Computed properties of SnSi7Ge8 (Pm)

The starting structure is that of SiGe (F-43m), with 1/8 of the Si replaced by Sn in one ordered arrangement.

We optimised the atoms and lattice with plane-wave PBEsol in VASP, keeping the symmetry. We then ran the hybrid HSE06@PBE (GPAW) and GLLB-SC (GPAW) on the result. For comparison we relaxed it with the machine-learned potential PET-OMat-S.

Computing times, on virtual CPUs of a shared server
Method | k-points | One run
PBEsol (VASP) | 4×6×2 | not given
GLLB-SC (GPAW) | 4×6×2 | 3.2 min on 2 CPUs
HSE06@PBE (GPAW) | 2×4×1 | 77 s on 2 CPUs
PET-OMat-S | n/a | under 1 s on 1 CPU
One run is the wall time to compute the 16-atom cell from scratch, at fixed geometry with those k-points, plus any analysis of its bands, orbitals and charges, which differs between methods.

The HSE06@PBE k-mesh misses a band edge, which was reached by a step of 0.24 eV along the PBEsol bands.

Property | Method and value
Band gap (eV) | PBEsol gives 0.17, HSE06@PBE gives 0.79, GLLB-SC gives 0.54
Formation energy (eV/atom) | PBEsol gives 0.041, PET-OMat-S gives 0.048
Volume per atom (Å³) | PBEsol gives 22.04, PET-OMat-S gives 22.82
Bulk modulus (GPa) | PET-OMat-S gives 68

At 0 K, PET-OMat-S finds no imaginary vibration in a supercell of 64 atoms. In PBEsol it is unstable against its elements.

The crystal is monoclinic (Pm). Its primitive cell in POSCAR format:
SnSi7Ge8
1.0
0 -1.1985 6.7598
3.9677 0 0
0 13.1508 0.0004
Si Ge Sn
7 8 1
Direct
0.0002 0 0.9998
0.7444 0 0.2446
0.5002 0 0.5008
0.2554 0 0.7557
0.5005 0.5 0.0001
0.2515 0.5 0.2468
0.7481 0.5 0.7528
0.6851 0 0.0598
0.4361 0 0.3125
0.2092 0 0.5724
0.9376 0 0.8126
0.1889 0.5 0.0607
0.9328 0.5 0.2987
0.6714 0.5 0.5673
0.4393 0.5 0.8163
0.9994 0.5 0.499

Si has 4 Ge at 2.35 to 2.44 Å; Sn has 4 Ge at 2.54 to 2.59 Å.